Relaxed structures: Ga2AlPAs2

In Ga2AlPAs2, every As atom was replaced by N or Sb. Each began in the structure of Ga2AlPAs2, and the atoms and the lattice relaxed within its symmetry.

Ga2AlPAs2 (P3m1), relaxed in r2SCAN (VASP):
{"group": "P3m1", "cell": {"a": 3.96, "c": 9.704}, "sites": [["Al", "1b", "1/3", "2/3", 0.3401], ["As", "1a", 0, 0, 0.7473], ["As", "1b", "1/3", "2/3", 0.0867], ["Ga", "1a", 0, 0, 0.9994], ["Ga", "1c", "2/3", "1/3", 0.6605], ["P", "1c", "2/3", "1/3", 0.416]]}

Ga2AlPN2 (P3m1), relaxed in r2SCAN (VASP):
{"group": "P3m1", "cell": {"a": 3.391, "c": 8.427}, "sites": [["Al", "1b", "1/3", "2/3", 0.2939], ["Ga", "1a", 0, 0, 0.9991], ["Ga", "1c", "2/3", "1/3", 0.6968], ["N", "1a", 0, 0, 0.7685], ["N", "1b", "1/3", "2/3", 0.0709], ["P", "1c", "2/3", "1/3", 0.4208]]}

Ga2AlPN2 (P3m1), relaxed in PBEsol (VASP):
{"group": "P3m1", "cell": {"a": 3.373, "c": 8.468}, "sites": [["Al", "1b", "1/3", "2/3", 0.2915], ["Ga", "1a", 0, 0, 0.9985], ["Ga", "1c", "2/3", "1/3", 0.6987], ["N", "1a", 0, 0, 0.7689], ["N", "1b", "1/3", "2/3", 0.0692], ["P", "1c", "2/3", "1/3", 0.4231]]}

Ga2AlPSb2 (P3m1), relaxed in r2SCAN (VASP):
{"group": "P3m1", "cell": {"a": 4.178, "c": 10.28}, "sites": [["Al", "1b", "1/3", "2/3", 0.3526], ["Ga", "1a", 0, 0, 0.9986], ["Ga", "1c", "2/3", "1/3", 0.6479], ["P", "1c", "2/3", "1/3", 0.4166], ["Sb", "1a", 0, 0, 0.742], ["Sb", "1b", "1/3", "2/3", 0.0923]]}

Ga2AlPSb2 (P3m1), relaxed in PBEsol (VASP):
{"group": "P3m1", "cell": {"a": 4.169, "c": 10.247}, "sites": [["Al", "1b", "1/3", "2/3", 0.3531], ["Ga", "1a", 0, 0, 0.9985], ["Ga", "1c", "2/3", "1/3", 0.6478], ["P", "1c", "2/3", "1/3", 0.4164], ["Sb", "1a", 0, 0, 0.742], ["Sb", "1b", "1/3", "2/3", 0.0923]]}

Ga2AlPSb2 (P3m1), held on the lattice of Ga2AlPAs2, relaxed in r2SCAN (VASP):
{"group": "P3m1", "cell": {"a": 3.96, "c": 9.701}, "sites": [["Al", "1b", "1/3", "2/3", 0.356], ["Ga", "1a", 0, 0, 0.9986], ["Ga", "1c", "2/3", "1/3", 0.6456], ["P", "1c", "2/3", "1/3", 0.4121], ["Sb", "1a", 0, 0, 0.7425], ["Sb", "1b", "1/3", "2/3", 0.0952]]}

Ga2AlPSb2 (P3m1), held on the lattice of Ga2AlPAs2, relaxed in PBEsol (VASP):
{"group": "P3m1", "cell": {"a": 3.958, "c": 9.69}, "sites": [["Al", "1b", "1/3", "2/3", 0.357], ["Ga", "1a", 0, 0, 0.9987], ["Ga", "1c", "2/3", "1/3", 0.6449], ["P", "1c", "2/3", "1/3", 0.4112], ["Sb", "1a", 0, 0, 0.7425], ["Sb", "1b", "1/3", "2/3", 0.0957]]}
